Crystal record: Hf2TaTi3N6 (R32)

This crystal was built from Hf2TaNb3N6 (R32; itself made from NbN by substitution) by replacing Nb by Ti.

Method
The geometry is from r2SCAN (our DFT code, 500 eV cutoff) under symmetry constraints. Single-point runs followed with the hybrid HSE06 (our DFT code) and the hybrid HSE12+SOC (our DFT code). Values from PBEsol (our DFT code) follow a separate relaxation.

Computing times, on virtual CPUs of a shared AMD EPYC server
Method | k-points | One run
r2SCAN (our DFT code) | 7×7×7 | 1.7 min on 1 CPU
PBEsol (our DFT code) | 7×7×7 | 61 s on 1 CPU
r2SCAN-L (VASP) | 7×7×7 | not given
r2SCAN+SOC (our DFT code) | 7×7×7 | 2.5 min on 2 CPUs
HSE06 (our DFT code) | 7×7×7 | 98 s on 8 CPUs
HSE12+SOC (our DFT code) | 7×7×7 | 6.6 min on 16 CPUs
PBEsol+DMFT (w2dynamics) | 8×8×8 | not given
One run is the wall time to compute the 12-atom cell from scratch, at fixed geometry with those k-points, plus any analysis of its bands, orbitals and charges, which differs between methods. DMFT's k-points and times are for primitive cells, which can have fewer atoms, and one run covers its bands and all the iterations of its loop.

HSE06 tends to make a metal's bands too wide and its moments too large, so a GGA is often nearer to measurement. HSE12+SOC tends to make a metal's bands too wide and its moments too large, so a GGA is often nearer to measurement. HSE12 is a refit of the screened hybrid HSE06, with more exact exchange. The density of states is a broadened average over interpolated bands, and can be 20% or more from the value at the Fermi level itself.

Structure
The crystal is trigonal (R32). Its primitive cell in POSCAR format:
Hf2TaTi3N6
1.0
2.6134 1.5088 5.2795
-2.6134 1.5088 5.2795
0 -3.0177 5.2795
N Ti Hf Ta
6 3 2 1
Direct
0.914 0.5865 0.2414
0.7586 0.4135 0.086
0.2414 0.914 0.5865
0.086 0.7586 0.4135
0.5865 0.2414 0.914
0.4135 0.086 0.7586
0.1667 0.5 0.8333
0.5 0.8333 0.1667
0.8333 0.1667 0.5
0.3334 0.3334 0.3334
0.6666 0.6666 0.6666
0 0 0

Properties
Property | Method and value
Formation energy (eV/atom) | r2SCAN gives −1.715, PBEsol gives −1.713
Volume per atom (Å³) | r2SCAN gives 10.41, PBEsol gives 10.22
Bulk modulus (GPa) | PBEsol gives 294
Density of states within 0.4 eV of E_F (states/eV per atom) | r2SCAN gives 0.35, HSE06 gives 0.28, PBEsol gives 0.35, HSE12+SOC gives 0.25
Shear modulus (GPa) | PBEsol gives 159
Debye temperature from elasticity (K) | PBEsol gives 598
Highest phonon at Γ (cm⁻¹) | PBEsol gives 688

It has no band gap in r2SCAN. It has none in HSE06 or HSE12+SOC either. Dynamical mean-field theory (PBEsol+DMFT in w2dynamics; U = 4.6 eV and J = 0.57 eV on Ti d; a static U of 6 eV on N p) describes the paramagnet at 600 K. Such results depend on U and J, and some true Mott insulators stay metals. The paramagnet is a Fermi liquid. It has a mass enhancement of 1.1 and no large unscreened d moment.

Stability
At 0 K, the machine-learned potential SevenNet-l3i5 finds no imaginary vibration at the zone centre.